Relaxed structures: Tl2SrPbI6

Biaxial strain was applied to Tl2SrPbI6 in the (001) plane. Positive strain is tensile. Indices refer to the conventional cell of the ordered crystal (C2/m). The atoms and the rest of the lattice relaxed, so that the only stress is the imposed one.

Tl2SrPbI6 (C2/m), relaxed in r2SCAN (VASP):
{"group": "C2/m", "cell": {"a": 15.334, "b": 4.703, "c": 11.945, "beta": 90.71}, "sites": [["I", "4i", 0.0833, 0, 0.7489], ["I", "4i", 0.1396, 0.5, 0.4429], ["I", "4i", 0.142, 0.5, 0.0619], ["Pb", "2c", 0, 0, 0.5], ["Sr", "2a", 0, 0, 0], ["Tl", "4i", 0.2497, 0.5, 0.7444]]}

Tl2SrPbI6 (C2/m), -1.5% biaxial strain in the (001) plane, relaxed in r2SCAN (VASP):
{"group": "C2/m", "cell": {"a": 15.113, "b": 4.631, "c": 12.109, "beta": 91.96}, "sites": [["I", "4i", 0.0799, 0, 0.7504], ["I", "4i", 0.1417, 0.5, 0.4459], ["I", "4i", 0.1443, 0.5, 0.067], ["Pb", "2c", 0, 0, 0.5], ["Sr", "2a", 0, 0, 0], ["Tl", "4i", 0.2499, 0.5, 0.7382]]}

Tl2SrPbI6 (C2/m), -1.5% biaxial strain in the (001) plane, relaxed in PBEsol (VASP):
{"group": "C2/m", "cell": {"a": 14.781, "b": 4.543, "c": 11.9, "beta": 92.74}, "sites": [["I", "4i", 0.0823, 0, 0.7517], ["I", "4i", 0.1441, 0.5, 0.4477], ["I", "4i", 0.147, 0.5, 0.0699], ["Pb", "2c", 0, 0, 0.5], ["Sr", "2a", 0, 0, 0], ["Tl", "4i", 0.2482, 0, 0.2659]]}

Tl2SrPbI6 (C2/m), -3% biaxial strain in the (001) plane, relaxed in r2SCAN (VASP):
{"group": "C2/m", "cell": {"a": 14.884, "b": 4.56, "c": 12.267, "beta": 92.22}, "sites": [["I", "4i", 0.0763, 0, 0.7505], ["I", "4i", 0.1437, 0.5, 0.4461], ["I", "4i", 0.1467, 0.5, 0.0685], ["Pb", "2c", 0, 0, 0.5], ["Sr", "2a", 0, 0, 0], ["Tl", "4i", 0.25, 0.5, 0.7369]]}

Tl2SrPbI6 (C2/m), -3% biaxial strain in the (001) plane, relaxed in PBEsol (VASP):
{"group": "C2/m", "cell": {"a": 14.556, "b": 4.474, "c": 12.068, "beta": 92.98}, "sites": [["I", "4i", 0.078, 0, 0.7515], ["I", "4i", 0.146, 0.5, 0.4475], ["I", "4i", 0.1494, 0.5, 0.0716], ["Pb", "2c", 0, 0, 0.5], ["Sr", "2a", 0, 0, 0], ["Tl", "4i", 0.2486, 0, 0.267]]}

Tl2SrPbI6 (C2/m), -4.5% biaxial strain in the (001) plane, relaxed in r2SCAN (VASP):
{"group": "C2/m", "cell": {"a": 14.655, "b": 4.489, "c": 12.435, "beta": 92.4}, "sites": [["I", "4i", 0.0725, 0, 0.7504], ["I", "4i", 0.1456, 0.5, 0.4457], ["I", "4i", 0.1489, 0.5, 0.0703], ["Pb", "2c", 0, 0, 0.5], ["Sr", "2a", 0, 0, 0], ["Tl", "4i", 0.2499, 0.5, 0.7358]]}

Tl2SrPbI6 (C2/m), -4.5% biaxial strain in the (001) plane, relaxed in PBEsol (VASP):
{"group": "C2/m", "cell": {"a": 14.333, "b": 4.404, "c": 12.246, "beta": 93.16}, "sites": [["I", "4i", 0.0733, 0, 0.7513], ["I", "4i", 0.1477, 0.5, 0.4468], ["I", "4i", 0.1519, 0.5, 0.0735], ["Pb", "2c", 0, 0, 0.5], ["Sr", "2a", 0, 0, 0], ["Tl", "4i", 0.2494, 0, 0.2681]]}

Tl2SrPbI6 (C2/m), -4.5% biaxial strain in the (001) plane, other dimensions held, relaxed in r2SCAN (VASP):
{"group": "C2/m", "cell": {"a": 14.654, "b": 4.489, "c": 11.923, "beta": 90.33}, "sites": [["I", "4i", 0.077, 0, 0.2523], ["I", "4i", 0.1471, 0.5, 0.5589], ["I", "4i", 0.1475, 0.5, 0.9384], ["Pb", "2c", 0, 0, 0.5], ["Sr", "2a", 0, 0, 0], ["Tl", "4i", 0.2481, 0, 0.748]]}

Tl2SrPbI6 (C2/m), -4.5% biaxial strain in the (001) plane, other dimensions held, relaxed in PBEsol (VASP):
{"group": "C2/m", "cell": {"a": 14.327, "b": 4.404, "c": 11.685, "beta": 90.64}, "sites": [["I", "4i", 0.0792, 0, 0.7493], ["I", "4i", 0.1493, 0.5, 0.4434], ["I", "4i", 0.1506, 0.5, 0.063], ["Pb", "2c", 0, 0, 0.5], ["Sr", "2a", 0, 0, 0], ["Tl", "4i", 0.2464, 0, 0.2558]]}
